Relaxed structures: GeSiC2

In GeSiC2, every Ge atom was replaced by Zr or Sn. Each began in the structure of GeSiC2, and the atoms and the lattice relaxed within its symmetry.

ZrSiC2 (P-6m2), unstable to distortion according to a learned potential, relaxed in rev-vdW-DF2 (VASP):
{"group": "P-6m2", "cell": {"a": 3.511, "c": 5.013}, "sites": [["C", "1b", 0, 0, 0.5], ["C", "1c", "1/3", "2/3", 0], ["Si", "1f", "2/3", "1/3", 0.5], ["Zr", "1a", 0, 0, 0]]}

SnSiC2 (P-6m2), unstable to distortion according to a learned potential, relaxed in rev-vdW-DF2 (VASP):
{"group": "P-6m2", "cell": {"a": 3.385, "c": 6.868}, "sites": [["C", "1b", 0, 0, 0.5], ["C", "1c", "1/3", "2/3", 0], ["Si", "1f", "2/3", "1/3", 0.5], ["Sn", "1a", 0, 0, 0]]}

SnSiC2 (P-6m2), held on the lattice of GeSiC2, relaxed in rev-vdW-DF2 (VASP):
{"group": "P-6m2", "cell": {"a": 3.168, "c": 6.931}, "sites": [["C", "1b", 0, 0, 0.5], ["C", "1c", "1/3", "2/3", 0], ["Si", "1f", "2/3", "1/3", 0.5], ["Sn", "1a", 0, 0, 0]]}
